Relaxed structures: GeSi7

In GeSi7, one Ge atom in 4 was replaced by C, P or As. All runs used one cell of 32 atoms, in which the atoms and the lattice relaxed.

GeSi7 (P2/c), relaxed in r2SCAN (our DFT code):
{"group": "P2/c", "cell": {"a": 7.733, "b": 5.469, "c": 8.646, "beta": 116.56}, "sites": [["Ge", "2e", 0, 0.3759, 0.75], ["Si", "2f", 0.5, 0.3766, 0.75], ["Si", "4g", 0.1273, 0.1208, 0.0023], ["Si", "4g", 0.253, 0.3713, 0.2499], ["Si", "4g", 0.3765, 0.1267, 0.5006]]}

GeSi7 (P2/c), relaxed in PBEsol (our DFT code):
{"group": "P2/c", "cell": {"a": 7.719, "b": 5.459, "c": 8.632, "beta": 116.56}, "sites": [["Ge", "2e", 0, 0.3759, 0.75], ["Si", "2f", 0.5, 0.3767, 0.75], ["Si", "4g", 0.1275, 0.1204, 0.0023], ["Si", "4g", 0.2531, 0.371, 0.2498], ["Si", "4g", 0.3767, 0.1269, 0.5007]]}

GeSi7 (P2/c), relaxed in LDA (CP2K):
{"group": "P2/c", "cell": {"a": 7.652, "b": 5.412, "c": 8.557, "beta": 116.56}, "sites": [["Ge", "2e", 0, 0.3758, 0.75], ["Si", "2f", 0.5, 0.3766, 0.75], ["Si", "4g", 0.1272, 0.121, 0.0021], ["Si", "4g", 0.2527, 0.3715, 0.2498], ["Si", "4g", 0.3764, 0.1267, 0.5006]]}

C substituting for Ge in GeSi7 (P2/c), 1 in 4, relaxed in r2SCAN (our DFT code):
32
Lattice="3.8116 0 7.6207 -7.6232 5.3898 0 -7.6232 -5.3898 0" pbc="T T T"
Si -10.441 0.595 0.04
Si -2.806 0.769 0.043
Si -6.725 -4.671 0.055
Si -4.717 -0.627 0.069
Si -6.708 0.584 0.076
Si -8.571 -0.878 0.275
Si -6.947 -3.174 1.9
C -8.576 -2.028 1.905
Si -4.857 -2.017 1.948
Si -10.556 1.996 1.898
Si -6.596 1.996 1.913
Si -2.582 2.216 1.91
Ge -8.576 3.356 1.905
Si -4.672 3.373 1.862
Si -8.581 -0.878 3.535
Si -12.436 -0.627 3.741
Si -10.445 0.584 3.734
Si -6.723 -4.621 3.767
Si -4.733 -0.635 3.841
Si -6.712 0.595 3.77
Si -2.804 0.719 3.755
Si -0.93 -0.667 3.855
Si -8.595 -2 5.645
Ge -2.818 -3.4 5.686
Si -6.67 -3.329 5.716
Si -6.67 1.931 5.716
Ge -2.9 1.99 5.745
Si -4.829 3.379 5.653
Si -4.746 -2 5.786
Si -0.888 -2.01 5.778
Si 2.836 -0.667 7.576
Si -8.608 -0.635 7.59

C substituting for Ge in GeSi7 (P2/c), 1 in 4, relaxed in PBEsol (our DFT code):
32
Lattice="3.804 0 7.6043 -7.6077 5.3785 -0.0002 -7.6077 -5.3785 -0.0002" pbc="T T T"
Si -10.413 0.587 0.042
Si -2.797 0.775 0.046
Si -6.716 -4.66 0.06
Si -4.703 -0.619 0.077
Si -6.699 0.578 0.078
Si -8.553 -0.885 0.284
Si -6.943 -3.161 1.894
C -8.559 -2.025 1.901
Si -4.853 -2.015 1.949
Si -10.539 1.991 1.893
Si -6.578 1.991 1.909
Si -2.567 2.218 1.908
Ge -8.559 3.348 1.901
Si -4.656 3.364 1.853
Si -8.564 -0.885 3.518
Si -12.415 -0.619 3.724
Si -10.418 0.578 3.723
Si -2.794 0.719 3.742
Si -6.712 -4.603 3.756
Si -4.721 -0.63 3.835
Si -6.705 0.587 3.76
Si -0.925 -0.668 3.853
Si -8.581 -1.992 5.629
Si -4.827 3.373 5.63
Ge -2.807 -3.394 5.672
Si -6.657 -3.316 5.703
Si -6.657 1.918 5.703
Ge -2.898 1.984 5.734
Si -4.732 -1.992 5.777
Si -0.879 -2.005 5.776
Si 2.827 -0.668 7.554
Si -8.592 -0.63 7.571

C substituting for Ge in GeSi7 (P2/c), 1 in 4, relaxed in LDA (CP2K):
32
Lattice="3.7719 0 7.5399 -7.5431 5.333 -0.0003 -7.5431 -5.333 -0.0003" pbc="T T T"
Si -10.325 0.584 0.04
Si -2.774 0.765 0.045
Si -6.658 -4.619 0.056
Si -4.666 -0.615 0.073
Si -6.642 0.577 0.074
Si -8.48 -0.875 0.277
Si -4.62 3.335 1.84
Si -6.881 -3.136 1.879
C -8.486 -2.007 1.885
Si -4.809 -1.998 1.93
Si -10.444 1.976 1.877
Si -6.527 1.976 1.892
Si -2.548 2.197 1.891
Ge -8.486 3.322 1.885
Si -8.492 -0.875 3.492
Si -6.655 -4.568 3.724
Si -12.306 -0.615 3.696
Si -10.33 0.577 3.695
Si -6.647 0.584 3.729
Si -2.771 0.714 3.713
Si -0.92 -0.664 3.816
Si -4.681 -0.626 3.801
Ge -2.786 -3.365 5.626
Si -8.508 -1.978 5.584
Si -4.78 3.343 5.586
Si -6.6 -3.291 5.654
Si -4.692 -1.978 5.725
Si -0.877 -1.99 5.723
Si -6.6 1.906 5.654
Ge -2.871 1.968 5.683
Si 2.806 -0.664 7.493
Si -8.519 -0.626 7.508

P substituting for Ge in GeSi7 (P2/c), 1 in 4, relaxed in r2SCAN (our DFT code):
32
Lattice="3.8555 0 7.7024 -7.705 5.4485 -0.003 -7.705 -5.4485 -0.003" pbc="T T T"
Si -6.76 -4.78 0.01
Si -8.672 -0.688 0.015
Si -4.791 -0.673 0.019
Si -6.729 0.644 0.041
Si -10.604 0.671 0.007
Si -6.751 -3.399 1.921
P -8.667 -2.048 1.922
Si -4.829 -2.031 1.937
Si -10.633 2.024 1.918
Si -6.701 2.024 1.926
Si -2.879 2.05 1.926
Ge -8.667 3.399 1.922
Si -4.801 3.418 1.909
Si -8.663 -0.688 3.828
Si -10.606 0.644 3.803
Si -6.731 0.671 3.837
Si -2.87 0.668 3.837
Si -4.839 4.776 3.828
Si -6.756 -4.744 3.854
Si -4.807 -0.67 3.858
Si -0.948 -0.67 3.877
Si -6.74 -3.388 5.773
Ge -2.865 -3.411 5.762
Si -8.657 -2.036 5.764
Si -4.823 -2.036 5.783
Si -0.919 -2.024 5.794
Si -6.74 2.021 5.773
Ge -2.909 2.037 5.787
Si -4.856 3.424 5.755
Si -8.672 -0.67 7.688
Si 2.879 -0.67 7.675
Si 0.982 0.704 7.695

P substituting for Ge in GeSi7 (P2/c), 1 in 4, relaxed in PBEsol (our DFT code):
32
Lattice="3.8487 0 7.6882 -7.6911 5.4383 -0.0032 -7.6911 -5.4383 -0.0032" pbc="T T T"
Si -6.75 -4.772 0.01
Si -8.656 -0.689 0.019
Si -4.778 -0.669 0.022
Si -6.716 0.639 0.043
Si -10.584 0.668 0.008
Si -6.741 -3.39 1.915
P -8.652 -2.046 1.918
Si -4.822 -2.026 1.936
Si -10.617 2.02 1.914
Si -6.687 2.02 1.922
Si -2.871 2.048 1.924
Ge -8.652 3.392 1.918
Si -4.791 3.413 1.904
Si -6.745 -4.731 3.847
Si -8.647 -0.689 3.818
Si -10.587 0.639 3.793
Si -6.719 0.668 3.828
Si -2.862 0.666 3.83
Si -4.834 4.769 3.818
Si -4.798 -0.667 3.852
Si -0.944 -0.669 3.872
Ge -2.856 -3.405 5.749
Si -4.852 3.419 5.741
Si -6.727 -3.379 5.762
Si -8.642 -2.032 5.752
Si -4.812 -2.032 5.773
Si -0.912 -2.02 5.787
Si -6.727 2.012 5.762
Ge -2.907 2.033 5.778
Si -8.657 -0.667 7.672
Si 2.871 -0.669 7.659
Si 0.982 0.707 7.681

P substituting for Ge in GeSi7 (P2/c), 1 in 4, relaxed in LDA (CP2K):
32
Lattice="3.8155 0 7.6235 -7.6257 5.391 -0.0026 -7.6257 -5.391 -0.0026" pbc="T T T"
Si -6.692 -4.729 0.007
Si -8.582 -0.682 0.015
Si -4.741 -0.664 0.02
Si -6.66 0.638 0.04
Si -10.494 0.663 0.008
Si -6.682 -3.363 1.901
P -8.578 -2.027 1.903
Si -4.779 -2.008 1.918
Si -10.522 2.005 1.898
Si -6.634 2.005 1.907
Si -2.849 2.028 1.907
Ge -8.578 3.364 1.903
Si -4.752 3.383 1.89
Si -6.689 -4.693 3.816
Si -8.575 -0.682 3.791
Si -4.757 -0.661 3.819
Si -0.938 -0.666 3.837
Si -10.496 0.638 3.765
Si -6.662 0.663 3.797
Si -2.838 0.662 3.8
Si -4.79 4.727 3.788
Si -6.67 -3.351 5.714
Ge -2.834 -3.375 5.703
Si -8.571 -2.017 5.706
Si -4.77 -2.017 5.723
Si -0.91 -2.004 5.737
Si -6.67 1.998 5.714
Ge -2.881 2.016 5.728
Si -4.806 3.387 5.694
Si -8.584 -0.661 7.609
Si 2.849 -0.666 7.597
Si 0.973 0.698 7.616

As substituting for Ge in GeSi7 (P2/c), 1 in 4, relaxed in r2SCAN (our DFT code):
32
Lattice="3.8653 0 7.7233 -7.7264 5.4636 -0.0021 -7.7264 -5.4636 -0.0021" pbc="T T T"
Si -4.813 -0.685 0.007
Si -14.492 0.657 0.002
Si -10.642 0.689 -0.001
Si -6.74 0.658 0.03
Si -6.705 -3.455 1.928
As -8.692 -2.055 1.928
Si -4.826 -2.039 1.934
Si -10.653 2.03 1.926
Si -6.73 2.03 1.931
Si -2.952 2.009 1.931
Ge -8.692 3.411 1.928
Si -4.831 3.424 1.925
Si -10.643 0.658 3.826
Si -4.83 -0.681 3.862
Si -0.954 -0.668 3.882
Si -8.685 -0.641 3.903
Si -6.741 0.689 3.857
Si -2.891 0.657 3.854
Si 0.963 0.69 3.876
Si -4.844 4.779 3.851
Si -6.759 -3.403 5.79
Ge -2.883 -3.413 5.785
Si -8.672 -2.04 5.792
Si -4.846 -2.04 5.787
Si -0.93 -2.028 5.798
Si -6.759 2.046 5.79
Ge -2.909 2.051 5.797
Si -4.861 3.435 5.784
Si -8.688 -0.681 7.718
Si 2.888 -0.668 7.702
Si -4.833 -0.641 7.677
Si 0.971 0.69 7.707

As substituting for Ge in GeSi7 (P2/c), 1 in 4, relaxed in PBEsol (our DFT code):
32
Lattice="3.8588 0 7.7098 -7.7129 5.454 -0.0024 -7.7129 -5.454 -0.0024" pbc="T T T"
Si -4.802 -0.684 0.008
Si -14.467 0.654 0.001
Si -10.625 0.688 -0.001
Si -6.727 0.654 0.032
Si -6.692 -3.449 1.923
As -8.676 -2.052 1.924
Si -4.817 -2.034 1.931
Si -10.637 2.026 1.922
Si -6.716 2.026 1.927
Si -2.947 2.005 1.928
Ge -8.676 3.404 1.924
Si -4.822 3.42 1.92
Si -10.626 0.654 3.817
Si -6.728 0.688 3.85
Si -2.885 0.654 3.848
Si -4.838 4.77 3.844
Si -4.821 -0.68 3.856
Si -0.95 -0.666 3.876
Si -8.669 -0.639 3.895
Si 0.962 0.691 3.871
Si -6.747 -3.395 5.779
Ge -2.875 -3.407 5.773
Si -8.658 -2.037 5.781
Si -4.836 -2.037 5.778
Si -0.925 -2.024 5.788
Si -6.747 2.04 5.779
Ge -2.906 2.047 5.788
Si -4.856 3.43 5.773
Si -8.673 -0.68 7.703
Si 2.882 -0.666 7.687
Si -4.825 -0.639 7.664
Si 0.97 0.691 7.693

As substituting for Ge in GeSi7 (P2/c), 1 in 4, relaxed in LDA (CP2K):
32
Lattice="3.8258 0 7.6451 -7.6476 5.4072 -0.0021 -7.6476 -5.4072 -0.0021" pbc="T T T"
Si -4.764 -0.678 0.006
Si -14.345 0.651 -0.001
Si -10.535 0.683 -0.001
Si -6.67 0.654 0.028
Si -6.633 -3.422 1.908
As -8.603 -2.034 1.909
Si -4.775 -2.017 1.914
Si -10.542 2.011 1.906
Si -6.664 2.011 1.911
Si -2.926 1.985 1.911
Ge -8.603 3.376 1.909
Si -4.784 3.39 1.905
Si -4.78 -0.674 3.823
Si -0.944 -0.663 3.841
Si -10.536 0.654 3.789
Si -6.671 0.683 3.818
Si -2.861 0.651 3.818
Si 0.953 0.682 3.838
Si -4.795 4.729 3.813
Si -8.596 -0.632 3.867
Si -6.69 -3.367 5.731
Ge -2.853 -3.378 5.726
Si -8.586 -2.022 5.735
Si -4.794 -2.022 5.727
Si -0.922 -2.009 5.739
Si -6.69 2.025 5.731
Ge -2.88 2.029 5.738
Si -4.81 3.399 5.726
Si -8.6 -0.674 7.64
Si 2.859 -0.663 7.625
Si -4.784 -0.632 7.595
Si 0.962 0.682 7.628
